Relaxed structures: In2GaAl3Sb6

One point defect at a time was put into In2GaAl3Sb6: In vacancy (site 1 of 2); In vacancy (site 2 of 2); Ga interstitial. The perfect cell has 36 atoms. Its lattice was held, and the atoms relaxed.

In2GaAl3Sb6 (P3m1), relaxed in r2SCAN (VASP):
{"group": "P3m1", "cell": {"a": 4.454, "c": 21.827}, "sites": [["Al", "1a", 0, 0, 0.005], ["Al", "1c", "2/3", "1/3", 0.167], ["Al", "1c", "2/3", "1/3", 0.6661], ["Ga", "1b", "1/3", "2/3", 0.3282], ["In", "1a", 0, 0, 0.4977], ["In", "1b", "1/3", "2/3", 0.8367], ["Sb", "1a", 0, 0, 0.1279], ["Sb", "1a", 0, 0, 0.6276], ["Sb", "1b", "1/3", "2/3", 0.4496], ["Sb", "1b", "1/3", "2/3", 0.9664], ["Sb", "1c", "2/3", "1/3", 0.2895], ["Sb", "1c", "2/3", "1/3", 0.7883]]}

In2GaAl3Sb6 (P3m1), relaxed in PBEsol (VASP):
{"group": "P3m1", "cell": {"a": 4.439, "c": 21.731}, "sites": [["Al", "1a", 0, 0, 0.9952], ["Al", "1c", "2/3", "1/3", 0.3341], ["Al", "1c", "2/3", "1/3", 0.8329], ["Ga", "1b", "1/3", "2/3", 0.6718], ["In", "1a", 0, 0, 0.5022], ["In", "1b", "1/3", "2/3", 0.1633], ["Sb", "1a", 0, 0, 0.3726], ["Sb", "1a", 0, 0, 0.872], ["Sb", "1b", "1/3", "2/3", 0.0339], ["Sb", "1b", "1/3", "2/3", 0.5503], ["Sb", "1c", "2/3", "1/3", 0.2117], ["Sb", "1c", "2/3", "1/3", 0.7101]]}

A neutral In vacancy (site 1 of 2) in In2GaAl3Sb6 (P3m1), 36-atom cell, spin-polarized, relaxed in r2SCAN (VASP):
{"group": "P31m", "cell": {"a": 7.715, "c": 21.827}, "sites": [["Al", "1a", 0, 0, 0.0067], ["Al", "2b", "1/3", "2/3", 0.0058], ["Al", "3c", 0, 0.33, 0.6603], ["Al", "3c", 0, 0.3352, 0.17], ["Ga", "3c", 0, 0.6712, 0.3343], ["In", "2b", "1/3", "2/3", 0.4899], ["In", "3c", 0, 0.6669, 0.8355], ["Sb", "1a", 0, 0, 0.1309], ["Sb", "1a", 0, 0, 0.6188], ["Sb", "2b", "1/3", "2/3", 0.1292], ["Sb", "2b", "1/3", "2/3", 0.623], ["Sb", "3c", 0, 0.3327, 0.7846], ["Sb", "3c", 0, 0.3362, 0.2933], ["Sb", "3c", 0, 0.667, 0.9662], ["Sb", "3c", 0, 0.7274, 0.4558]]}

A neutral In vacancy (site 1 of 2) in In2GaAl3Sb6 (P3m1), 36-atom cell, spin-polarized, relaxed in PBEsol (VASP):
{"group": "P31m", "cell": {"a": 7.689, "c": 21.731}, "sites": [["Al", "1a", 0, 0, 0.007], ["Al", "2b", "1/3", "2/3", 0.0058], ["Al", "3c", 0, 0.3252, 0.6582], ["Al", "3c", 0, 0.3355, 0.1712], ["Ga", "3c", 0, 0.6719, 0.3364], ["In", "2b", "1/3", "2/3", 0.4891], ["In", "3c", 0, 0.6665, 0.8348], ["Sb", "1a", 0, 0, 0.1318], ["Sb", "1a", 0, 0, 0.6106], ["Sb", "2b", "1/3", "2/3", 0.1298], ["Sb", "2b", "1/3", "2/3", 0.6225], ["Sb", "3c", 0, 0.3321, 0.7832], ["Sb", "3c", 0, 0.3369, 0.2952], ["Sb", "3c", 0, 0.667, 0.9657], ["Sb", "3c", 0, 0.7366, 0.4582]]}

A neutral In vacancy (site 2 of 2) in In2GaAl3Sb6 (P3m1), 36-atom cell, spin-polarized, relaxed in r2SCAN (VASP):
{"group": "P31m", "cell": {"a": 7.715, "c": 21.827}, "sites": [["Al", "3c", 0, 0.331, 0.9998], ["Al", "3c", 0, 0.6669, 0.164], ["Al", "3c", 0, 0.6719, 0.6729], ["Ga", "1a", 0, 0, 0.3286], ["Ga", "2b", "1/3", "2/3", 0.3276], ["In", "2b", "1/3", "2/3", 0.8297], ["In", "3c", 0, 0.3353, 0.5017], ["Sb", "1a", 0, 0, 0.4514], ["Sb", "1a", 0, 0, 0.96], ["Sb", "2b", "1/3", "2/3", 0.4498], ["Sb", "2b", "1/3", "2/3", 0.9622], ["Sb", "3c", 0, 0.3326, 0.1247], ["Sb", "3c", 0, 0.3368, 0.6316], ["Sb", "3c", 0, 0.6668, 0.2882], ["Sb", "3c", 0, 0.7275, 0.7953]]}

A neutral In vacancy (site 2 of 2) in In2GaAl3Sb6 (P3m1), 36-atom cell, spin-polarized, relaxed in PBEsol (VASP):
{"group": "P31m", "cell": {"a": 7.689, "c": 21.731}, "sites": [["Al", "3c", 0, 0.3269, 0.9975], ["Al", "3c", 0, 0.6664, 0.1631], ["Al", "3c", 0, 0.6723, 0.6751], ["Ga", "1a", 0, 0, 0.3288], ["Ga", "2b", "1/3", "2/3", 0.3277], ["In", "2b", "1/3", "2/3", 0.8286], ["In", "3c", 0, 0.3356, 0.503], ["Sb", "1a", 0, 0, 0.4523], ["Sb", "1a", 0, 0, 0.9518], ["Sb", "2b", "1/3", "2/3", 0.4505], ["Sb", "2b", "1/3", "2/3", 0.9615], ["Sb", "3c", 0, 0.332, 0.1233], ["Sb", "3c", 0, 0.3372, 0.6333], ["Sb", "3c", 0, 0.6668, 0.288], ["Sb", "3c", 0, 0.7362, 0.7981]]}

A neutral Ga interstitial in In2GaAl3Sb6 (P3m1), 36-atom cell, relaxed in r2SCAN (VASP):
{"group": "P31m", "cell": {"a": 7.715, "c": 21.827}, "sites": [["Al", "1a", 0, 0, 0.0046], ["Al", "2b", "1/3", "2/3", 0.0079], ["Al", "3c", 0, 0.3318, 0.6618], ["Al", "3c", 0, 0.3324, 0.1672], ["Ga", "1a", 0, 0, 0.8827], ["Ga", "3c", 0, 0.6655, 0.3255], ["In", "1a", 0, 0, 0.4931], ["In", "2b", "1/3", "2/3", 0.495], ["In", "3c", 0, 0.646, 0.8363], ["Sb", "1a", 0, 0, 0.1273], ["Sb", "1a", 0, 0, 0.623], ["Sb", "2b", "1/3", "2/3", 0.1296], ["Sb", "2b", "1/3", "2/3", 0.6253], ["Sb", "3c", 0, 0.3205, 0.7847], ["Sb", "3c", 0, 0.3323, 0.2893], ["Sb", "3c", 0, 0.6565, 0.9683], ["Sb", "3c", 0, 0.6655, 0.4471]]}

A neutral Ga interstitial in In2GaAl3Sb6 (P3m1), 36-atom cell, relaxed in PBEsol (VASP):
{"group": "P31m", "cell": {"a": 7.689, "c": 21.731}, "sites": [["Al", "1a", 0, 0, 0.0018], ["Al", "2b", "1/3", "2/3", 0.0088], ["Al", "3c", 0, 0.3292, 0.6616], ["Al", "3c", 0, 0.3305, 0.1674], ["Ga", "1a", 0, 0, 0.8749], ["Ga", "3c", 0, 0.6647, 0.326], ["In", "1a", 0, 0, 0.4919], ["In", "2b", "1/3", "2/3", 0.4963], ["In", "3c", 0, 0.6296, 0.8366], ["Sb", "1a", 0, 0, 0.1257], ["Sb", "1a", 0, 0, 0.6212], ["Sb", "2b", "1/3", "2/3", 0.1307], ["Sb", "2b", "1/3", "2/3", 0.6268], ["Sb", "3c", 0, 0.303, 0.7849], ["Sb", "3c", 0, 0.3314, 0.29], ["Sb", "3c", 0, 0.6577, 0.9678], ["Sb", "3c", 0, 0.664, 0.4477]]}
